Relaxed structures: NbS

In NbS, every S atom was replaced by O or Se. Each began in the structure of NbS, and the atoms and the lattice relaxed within its symmetry.

NbO (P-6m2), relaxed in r2SCAN (VASP):
{"group": "P-6m2", "cell": {"a": 2.832, "c": 3.211}, "sites": [["Nb", "1e", "2/3", "1/3", 0], ["O", "1b", 0, 0, 0.5]]}

NbO (P-6m2), relaxed in PBEsol (ABINIT):
{"group": "P-6m2", "cell": {"a": 2.817, "c": 3.176}, "sites": [["Nb", "1e", "2/3", "1/3", 0], ["O", "1b", 0, 0, 0.5]]}

NbO (P-6m2), relaxed in OFR2 (VASP):
{"group": "P-6m2", "cell": {"a": 2.82, "c": 3.195}, "sites": [["Nb", "1e", "2/3", "1/3", 0], ["O", "1b", 0, 0, 0.5]]}

NbO (P-6m2), relaxed in SCAN (VASP):
{"group": "P-6m2", "cell": {"a": 2.845, "c": 3.241}, "sites": [["Nb", "1e", "2/3", "1/3", 0], ["O", "1b", 0, 0, 0.5]]}

NbSe (P-6m2), relaxed in OFR2 (VASP):
{"group": "P-6m2", "cell": {"a": 3.419, "c": 3.467}, "sites": [["Nb", "1e", "2/3", "1/3", 0], ["Se", "1b", 0, 0, 0.5]]}

NbSe (P-6m2), relaxed in SCAN (VASP):
{"group": "P-6m2", "cell": {"a": 3.442, "c": 3.488}, "sites": [["Nb", "1e", "2/3", "1/3", 0], ["Se", "1b", 0, 0, 0.5]]}

NbSe (P-6m2), held on the lattice of NbS, relaxed in r2SCAN (VASP):
{"group": "P-6m2", "cell": {"a": 3.298, "c": 3.313}, "sites": [["Nb", "1e", "2/3", "1/3", 0], ["Se", "1b", 0, 0, 0.5]]}

NbSe (P-6m2), held on the lattice of NbS, relaxed in PBEsol (ABINIT):
{"group": "P-6m2", "cell": {"a": 3.265, "c": 3.287}, "sites": [["Nb", "1e", "2/3", "1/3", 0], ["Se", "1b", 0, 0, 0.5]]}

NbSe (P-6m2), held on the lattice of NbS, relaxed in OFR2 (VASP):
{"group": "P-6m2", "cell": {"a": 3.281, "c": 3.307}, "sites": [["Nb", "1e", "2/3", "1/3", 0], ["Se", "1b", 0, 0, 0.5]]}

NbSe (P-6m2), held on the lattice of NbS, relaxed in SCAN (VASP):
{"group": "P-6m2", "cell": {"a": 3.309, "c": 3.325}, "sites": [["Nb", "1e", "2/3", "1/3", 0], ["Se", "1b", 0, 0, 0.5]]}
